Relaxed structures: Hg4Sb

Hydrostatic pressure was applied to Hg4Sb. The atoms and the lattice relaxed at each pressure.

Hg4Sb (R-3m), unstable to distortion according to a learned potential, relaxed in PBEsol (VASP) (doubtful):
{"group": "R-3m", "cell": {"a": 3.397, "c": 36.244}, "sites": [["Hg", "6c", 0, 0, 0.1989], ["Hg", "6c", 0, 0, 0.4032], ["Sb", "3a", 0, 0, 0]]}

Hg4Sb (R-3m), at 1.5 GPa, relaxed in PBEsol (VASP):
{"group": "R-3m", "cell": {"a": 3.34, "c": 36.406}, "sites": [["Hg", "6c", 0, 0, 0.1989], ["Hg", "6c", 0, 0, 0.4031], ["Sb", "3a", 0, 0, 0]]}

Hg4Sb (R-3m), at 3 GPa, relaxed in PBEsol (VASP):
{"group": "R-3m", "cell": {"a": 3.292, "c": 36.539}, "sites": [["Hg", "6c", 0, 0, 0.1989], ["Hg", "6c", 0, 0, 0.4031], ["Sb", "3a", 0, 0, 0]]}

Hg4Sb (R-3m), at 4.5 GPa, relaxed in PBEsol (VASP) (doubtful):
{"group": "R-3m", "cell": {"a": 3.258, "c": 36.529}, "sites": [["Hg", "6c", 0, 0, 0.1989], ["Hg", "6c", 0, 0, 0.4031], ["Sb", "3a", 0, 0, 0]]}
